Relaxed structures: Pd9AgBi2

One point defect at a time was put into Pd9AgBi2: Pd-on-Bi antisite; O interstitial. The perfect cell has 24 atoms. Its lattice was held, and the atoms relaxed.

A neutral Pd-on-Bi antisite in Pd9AgBi2 (P4/mmm), 24-atom cell, relaxed in r2SCAN:
{"group": "I4mm", "cell": {"a": 5.735, "c": 24.253}, "sites": [["Ag", "2a", 0, 0, 0.499], ["Ag", "2a", 0, 0, 0.9975], ["Bi", "2a", 0, 0, 0.1632], ["Bi", "2a", 0, 0, 0.6636], ["Bi", "2a", 0, 0, 0.8382], ["Pd", "2a", 0, 0, 0.3357], ["Pd", "4b", 0, 0.5, 0.1684], ["Pd", "4b", 0, 0.5, 0.334], ["Pd", "4b", 0, 0.5, 0.4993], ["Pd", "8c", 0.2463, 0.2463, 0.4174], ["Pd", "8c", 0.2475, 0.2475, 0.2521], ["Pd", "8c", 0.2499, 0.2499, 0.0804]]}

A neutral Pd-on-Bi antisite in Pd9AgBi2 (P4/mmm), 24-atom cell, relaxed in PBEsol:
{"group": "I4mm", "cell": {"a": 5.677, "c": 24.108}, "sites": [["Ag", "2a", 0, 0, 0.4991], ["Ag", "2a", 0, 0, 0.9974], ["Bi", "2a", 0, 0, 0.163], ["Bi", "2a", 0, 0, 0.6643], ["Bi", "2a", 0, 0, 0.8379], ["Pd", "2a", 0, 0, 0.336], ["Pd", "4b", 0, 0.5, 0.1681], ["Pd", "4b", 0, 0.5, 0.3343], ["Pd", "4b", 0, 0.5, 0.4991], ["Pd", "8c", 0.2459, 0.2459, 0.4176], ["Pd", "8c", 0.2469, 0.2469, 0.2523], ["Pd", "8c", 0.25, 0.25, 0.0799]]}

A neutral O interstitial in Pd9AgBi2 (P4/mmm), 24-atom cell, relaxed in r2SCAN:
{"group": "I4/mmm", "cell": {"a": 5.735, "c": 24.253}, "sites": [["Ag", "4e", 0, 0, 0.2522], ["Bi", "4e", 0, 0, 0.0908], ["Bi", "4e", 0, 0, 0.3991], ["O", "2b", 0, 0, 0.5], ["Pd", "4d", 0, 0.5, 0.25], ["Pd", "8g", 0, 0.5, 0.0838], ["Pd", "8h", 0.2362, 0.2362, 0], ["Pd", "16m", 0.2446, 0.2446, 0.172]]}

A neutral O interstitial in Pd9AgBi2 (P4/mmm), 24-atom cell, relaxed in PBEsol:
{"group": "I4/mmm", "cell": {"a": 5.677, "c": 24.108}, "sites": [["Ag", "4e", 0, 0, 0.2521], ["Bi", "4e", 0, 0, 0.0908], ["Bi", "4e", 0, 0, 0.3998], ["O", "2b", 0, 0, 0.5], ["Pd", "4d", 0, 0.5, 0.25], ["Pd", "8g", 0, 0.5, 0.0839], ["Pd", "8h", 0.2366, 0.2366, 0], ["Pd", "16m", 0.2448, 0.2448, 0.1722]]}
